Monoclinic Na3AgAl2B2S8 from first principles

Na3AgAl2B2S8 was built from Ag2AlBS4 (I-4) by replacing 75% of the Ag by Na in an ordered pattern.

Method
The geometry is from PBEsol (VASP, 520 eV cutoff) under symmetry constraints. Single-point runs followed with the hybrid HSE06 (VASP). Values from the machine-learned potential MACE-MPA-0 follow a separate relaxation.

Computing times, on virtual CPUs of a shared Intel Xeon server
Method | k-points | One run
PBEsol (VASP) | 4×4×3 | 3.4 min on 1 CPU
r2SCAN (VASP) | 4×4×3 | 4.2 min on 2 CPUs
HSE06 (VASP) | 2×2×2 | 4.2 min on 2 CPUs
DSH (VASP) | 2×2×2 | 2.1 min on 6 CPUs
MACE-MPA-0 | n/a | under 1 s on 1 CPU
One run is the wall time to compute the 16-atom cell from scratch, at fixed geometry with those k-points, plus any analysis of its bands, orbitals and charges, which differs between methods. One run of DSH (VASP) leaves out the run for its permittivity.

The cell's proportions changed by 27% as it relaxed. The formation energy's elemental references include the S8 molecule. Optical values are for the mean permittivity over polarisations, from direct transitions, broadened by 0.1 eV or more, and lack excitons, local fields and phonons. They have a k-mesh of their own (6×6×4), which can leave them a few per cent off. For HSE06 they come from the transitions of PBEsol, all moved by the difference between the direct gaps, which can jump by a few tenths of an eV where that gap changes its k-point or its bands. The onset of absorption is not the band gap. In tests on known crystals, it was typically 23% too low in PBEsol and 8% too low in r2SCAN, but 9% too high with the hybrid HSE06. In tests on transparent crystals, the index at 589 nm was typically 11% too high in PBEsol and 6% too high in r2SCAN, and 3 or 4% off with the hybrid HSE06.

Structure
Monoclinic, C2 (No. 5), with a = 8.493 Å, b = 8.350 Å, c = 8.502 Å, β = 90.1°
B 4c (0.253, 1/4, 0.251)
Al 2a (0, 0.498, 0), 2b (0, 0.003, 1/2)
S 4c (0.278, 0.135, 0.055), 4c (0.233, 0.121, 0.438), 4c (0.440, 0.376, 0.276), 4c (0.057, 0.369, 0.231)
Na 2a (0, 0.004, 0), 4c (0.254, 0.249, 0.741)
Ag 2b (0, 0.495, 1/2)

Properties
Band gap (eV): PBEsol gives 2.46, HSE06 gives 3.77
Formation energy (eV/atom): PBEsol gives −0.856, MACE-MPA-0 gives −0.833
Volume per atom (Å³): PBEsol gives 18.84, MACE-MPA-0 gives 19.55
Onset of strong absorption (10 per μm), in eV: PBEsol gives 3.28, HSE06 gives 4.49
Reflectance at 589 nm (%): PBEsol gives 19.4, HSE06 gives 15.8

In PBEsol the gap is indirect; the valence edge is mainly S p and Ag d; the conduction edge is mainly S s and Ag s. The Bethe-Salpeter method HSE06+BSE in the program VASP has no result, as it failed a test of convergence.

Stability
At 0 K, MACE-MPA-0 finds no imaginary vibration in a supercell of 64 atoms.